Relaxed structures from a DFT study of interstitial F in Te (P3121)

They can include metastable forms and reference structures, such as a clean host or a free molecule. Learned potentials proposed many of the starting structures, and made any amorphous part.

A periodic cell (FTe54, charge -1), relaxed in DD-RSH-CAM:
55
Lattice="-13.4167 0 0 -6.7084 -11.6192 0 -6.7084 3.8731 11.8911" pbc="T T T"
Te -9.525 -8.761 0.014
Te -2.885 -4.958 0.024
Te -11.739 -4.938 0.034
Te -7.318 -4.867 0.003
Te -13.807 -8.789 0.051
Te -9.381 -1.25 0.066
F -16.478 -10.054 0.536
Te -16.915 -7.84 1.917
Te -12.284 0.054 1.933
Te -12.091 -7.697 2.032
Te -7.73 -7.677 1.99
Te -14.507 -3.895 1.975
Te -9.962 -3.897 2.036
Te -5.543 -3.845 1.988
Te -7.66 -0.107 2.032
Te -3.285 0.009 1.976
Te -18.454 -6.665 3.907
Te -13.927 -6.728 3.938
Te -16.236 -2.863 3.935
Te -9.455 0.992 3.901
Te -5.016 1.026 3.943
Te -14.002 1.059 3.901
Te -9.48 -6.682 4.006
Te -11.747 -2.841 3.957
Te -7.274 -2.839 3.975
Te -18.476 -8.795 5.887
Te -13.962 -8.791 5.949
Te -16.268 -4.956 5.923
Te -14.014 -1.022 5.925
Te -9.517 -1.042 5.941
Te -22.964 -8.784 5.993
Te -20.742 -4.94 6.002
Te -11.806 -4.878 5.996
Te -18.474 -1.061 5.954
Te -16.737 -7.752 7.884
Te -18.917 -3.874 7.937
Te -14.505 -3.861 7.913
Te -16.704 -0.002 7.941
Te -7.771 0.002 7.937
Te -12.267 0.064 7.893
Te -21.266 -7.72 8.002
Te -12.247 -7.715 7.951
Te -10.089 -3.814 7.988
Te -14.071 -6.726 9.848
Te -18.424 -6.683 9.876
Te -20.616 -2.87 9.937
Te -16.218 -2.822 9.891
Te -11.884 -2.709 9.87
Te -18.423 1.014 9.913
Te -9.542 1.002 9.879
Te -14.02 1.103 9.876
Te -22.771 -6.772 10.154
Te -12.114 -4.769 11.851
Te -11.763 2.848 11.887
Te -7.337 2.823 11.887
